CoAlNO (Pmc21)

This crystal was derived from ZnAlNO (Pmc21) by replacing Zn by Co.

We optimised the atoms and lattice with plane-wave HSE06 in VASP, keeping the symmetry. We then ran LDA+U+SOC (VASP; U = 3.32 eV on Co d, U = 7.5 eV on Zn d) on the result. For comparison we relaxed it with r2SCAN (VASP).

Computing times, on virtual CPUs of a shared Intel Xeon server
Method | k-points | One run
HSE06 (VASP) | 5×3×3 | 13 min on 16 CPUs
r2SCAN (VASP) | 12×7×7 | 4.5 min on 8 CPUs
LDA+U+SOC (VASP) | 12×7×7 | 13 min on 8 CPUs
LAK (VASP) | 12×7×7 | 19 min on 4 CPUs
TASK (VASP) | 12×7×7 | 9.1 min on 4 CPUs
One run is the wall time to compute the 8-atom cell from scratch, at fixed geometry with those k-points, plus any analysis of its bands, orbitals and charges, which differs between methods. Semilocal runs correct the energies, forces and stresses of HSE06 (VASP) for a coarse k-mesh, and a single run's time leaves them out.

The HSE06 k-mesh is coarse, which can put its gap about 0.05 eV off. Bulk CoAlNO was computed with parallel spins. At its relaxed geometry under PBEsol, the lower of two antiparallel starts ends about 135 meV per magnetic atom lower, so the moment, gap and stability given are not the ground state's.

The crystal is orthorhombic (Pmc21). Its primitive cell in JSON:
{"lattice_angstrom": [[3.163, 0.0, 0.0], [0.0, 5.5866, 0.0], [0.0, 0.0, 4.9937]], "species": ["N", "N", "O", "O", "Al", "Al", "Co", "Co"], "fractional": [[0.0, 0.1856, 0.6092], [0.0, 0.8144, 0.1092], [0.5, 0.3668, 0.1509], [0.5, 0.6332, 0.6509], [0.5, 0.3308, 0.5143], [0.5, 0.6692, 0.0143], [0.0, 0.1592, 0.0113], [0.0, 0.8408, 0.5113]]}

Method | Band gap (eV) | Formation energy (eV/atom) | Spin moment per atom (μB) | Volume per atom (Å³)
HSE06 | 3.01 | −1.614 | 0.75 | 11.03
r2SCAN | 1.03 | −1.462 | 0.75 | 10.94
LDA+U+SOC | 1.04 | n/a | 0.75 | n/a

Local-orbital LDA in the program SIESTA disagrees on the band gap, giving 0.00 eV. PBEsol in the program VASP disagrees on the band gap, giving 0.00 eV.

At 0 K, the machine-learned potential MACE-MPA-0 finds no imaginary vibration in a supercell of 32 atoms.